Relaxed structures: Sc3C2

In Sc3C2, every Sc atom was replaced by Ti, Zr, Lu or Hf. Each began in the structure of Sc3C2, and the atoms and the lattice relaxed within its symmetry.

Sc3C2 (P-3m1), relaxed in LDA (VASP):
{"group": "P-3m1", "cell": {"a": 3.304, "c": 8.278}, "sites": [["C", "2d", "1/3", "2/3", 0.8275], ["Sc", "1a", 0, 0, 0], ["Sc", "2d", "1/3", "2/3", 0.2969]]}

Sc3C2 (P-3m1), relaxed in TM (VASP):
{"group": "P-3m1", "cell": {"a": 3.36, "c": 8.328}, "sites": [["C", "2d", "1/3", "2/3", 0.8268], ["Sc", "1a", 0, 0, 0], ["Sc", "2d", "1/3", "2/3", 0.2983]]}

Sc3C2 (P-3m1), relaxed in optB88-vdW (CP2K):
{"group": "P-3m1", "cell": {"a": 3.356, "c": 8.373}, "sites": [["C", "2d", "1/3", "2/3", 0.8271], ["Sc", "1a", 0, 0, 0], ["Sc", "2d", "1/3", "2/3", 0.2962]]}

Ti3C2 (P-3m1), relaxed in TM (VASP):
{"group": "P-3m1", "cell": {"a": 3.083, "c": 7.259}, "sites": [["C", "2d", "1/3", "2/3", 0.8239], ["Ti", "1a", 0, 0, 0], ["Ti", "2d", "1/3", "2/3", 0.3239]]}

Zr3C2 (P-3m1), relaxed in LDA (VASP):
{"group": "P-3m1", "cell": {"a": 3.303, "c": 7.956}, "sites": [["C", "2d", "1/3", "2/3", 0.8257], ["Zr", "1a", 0, 0, 0], ["Zr", "2d", "1/3", "2/3", 0.3204]]}

Zr3C2 (P-3m1), relaxed in TM (VASP):
{"group": "P-3m1", "cell": {"a": 3.335, "c": 8.043}, "sites": [["C", "2d", "1/3", "2/3", 0.8261], ["Zr", "1a", 0, 0, 0], ["Zr", "2d", "1/3", "2/3", 0.3197]]}

Lu3C2 (P-3m1), relaxed in LDA (VASP):
{"group": "P-3m1", "cell": {"a": 3.443, "c": 8.616}, "sites": [["C", "2d", "1/3", "2/3", 0.8256], ["Lu", "1a", 0, 0, 0], ["Lu", "2d", "1/3", "2/3", 0.3032]]}

Lu3C2 (P-3m1), relaxed in optB88-vdW (CP2K):
{"group": "P-3m1", "cell": {"a": 3.504, "c": 8.67}, "sites": [["C", "2d", "1/3", "2/3", 0.8239], ["Lu", "1a", 0, 0, 0], ["Lu", "2d", "1/3", "2/3", 0.3051]]}

Hf3C2 (P-3m1), relaxed in LDA (VASP):
{"group": "P-3m1", "cell": {"a": 3.249, "c": 7.789}, "sites": [["C", "2d", "1/3", "2/3", 0.8259], ["Hf", "1a", 0, 0, 0], ["Hf", "2d", "1/3", "2/3", 0.3229]]}

Hf3C2 (P-3m1), relaxed in TM (VASP):
{"group": "P-3m1", "cell": {"a": 3.275, "c": 7.854}, "sites": [["C", "2d", "1/3", "2/3", 0.8262], ["Hf", "1a", 0, 0, 0], ["Hf", "2d", "1/3", "2/3", 0.3229]]}

Hf3C2 (P-3m1), held on the lattice of Sc3C2, relaxed in r2SCAN (our DFT code):
{"group": "P-3m1", "cell": {"a": 3.366, "c": 8.485}, "sites": [["C", "2d", "1/3", "2/3", 0.8313], ["Hf", "1a", 0, 0, 0], ["Hf", "2d", "1/3", "2/3", 0.3043]]}

Hf3C2 (P-3m1), held on the lattice of Sc3C2, relaxed in PBEsol (our DFT code):
{"group": "P-3m1", "cell": {"a": 3.332, "c": 8.36}, "sites": [["C", "2d", "1/3", "2/3", 0.8312], ["Hf", "1a", 0, 0, 0], ["Hf", "2d", "1/3", "2/3", 0.3073]]}

Hf3C2 (P-3m1), held on the lattice of Sc3C2, relaxed in LDA (VASP):
{"group": "P-3m1", "cell": {"a": 3.303, "c": 8.266}, "sites": [["C", "2d", "1/3", "2/3", 0.8307], ["Hf", "1a", 0, 0, 0], ["Hf", "2d", "1/3", "2/3", 0.3088]]}

Hf3C2 (P-3m1), held on the lattice of Sc3C2, relaxed in r2SCAN+SOC (our DFT code):
{"group": "P-3m1", "cell": {"a": 3.366, "c": 8.489}, "sites": [["C", "2d", "1/3", "2/3", 0.8314], ["Hf", "1a", 0, 0, 0], ["Hf", "2d", "1/3", "2/3", 0.3039]]}

Hf3C2 (P-3m1), held on the lattice of Sc3C2, relaxed in TM (VASP):
{"group": "P-3m1", "cell": {"a": 3.359, "c": 8.308}, "sites": [["C", "2d", "1/3", "2/3", 0.8305], ["Hf", "1a", 0, 0, 0], ["Hf", "2d", "1/3", "2/3", 0.3086]]}

Hf3C2 (P-3m1), held on the lattice of Sc3C2, relaxed in HSE06 (our DFT code):
{"group": "P-3m1", "cell": {"a": 3.363, "c": 8.53}, "sites": [["C", "2d", "1/3", "2/3", 0.8321], ["Hf", "1a", 0, 0, 0], ["Hf", "2d", "1/3", "2/3", 0.3018]]}
